LaYIr2AlGa2 (Cm)

LaYIr2AlGa2 was modelled from La2Ir2Al3 (C2/m) by replacing 66.7% of the Al by Ga in an ordered pattern, then making a 1 + 1 superlattice of La and Y (001) planes (on the ordered crystal's own axes).

Our DFT code relaxed the cell in r2SCAN, with our DFT code's soft PAW datasets, plane waves to 500 eV, Gaussian smearing of 0.1 eV. That geometry also served for the hybrid HSE06 (our DFT code). A copy was also relaxed with PBEsol (our DFT code) and the machine-learned potential MACE-MPA-0.

Computing times, on virtual CPUs of a shared AMD EPYC server
Method | k-points | One run
r2SCAN (our DFT code) | 11×11×11 | 3 min on 2 CPUs
r2SCAN (VASP) | 11×11×11 | not given
PBEsol (our DFT code) | 11×11×11 | 3.5 min on 1 CPU
HSE06 (our DFT code) | 10×10×10 | 2.5 min on 16 CPUs
HSE12s (our DFT code) | 10×10×10 | 95 s on 16 CPUs
MACE-MPA-0 | n/a | under 1 s on 1 CPU
One run is the wall time to compute the 7-atom cell from scratch, at fixed geometry with those k-points, plus any analysis of its bands, orbitals and charges, which differs between methods.

HSE06 tends to make a metal's bands too wide and its moments too large, so a GGA is often nearer to measurement. The density of states is a broadened average over interpolated bands, and can be 20% or more from the value at the Fermi level itself.

The crystal is monoclinic (Cm). Its primitive cell in POSCAR format:
LaYIr2AlGa2
1.0
4.1492 0 0
-2.0746 5.1658 -0.0078
-2.0746 -1.9685 6.4927
Ga Al Y La Ir
2 1 1 1 2
Direct
0.9985 0.9925 0.0044
0.297 0.1608 0.4331
0.7077 0.8594 0.5559
0.8837 0.5267 0.2408
0.1269 0.4805 0.7733
0.4175 0.0467 0.7883
0.5687 0.9334 0.2041

At 0 K, PBEsol finds no imaginary vibration at the zone centre.

Method | Formation energy (eV/atom) | Volume per atom (Å³) | Bulk modulus (GPa) | Density of states within 0.4 eV of E_F (states/eV per atom)
r2SCAN | −0.831 | 19.87 | n/a | 0.49
HSE06 | n/a | n/a | n/a | 0.40
PBEsol | −0.752 | 19.32 | n/a | 0.52
MACE-MPA-0 | −0.765 | 20.01 | 96 | n/a

It has no band gap in r2SCAN. It has none in HSE06 or HSE12s either.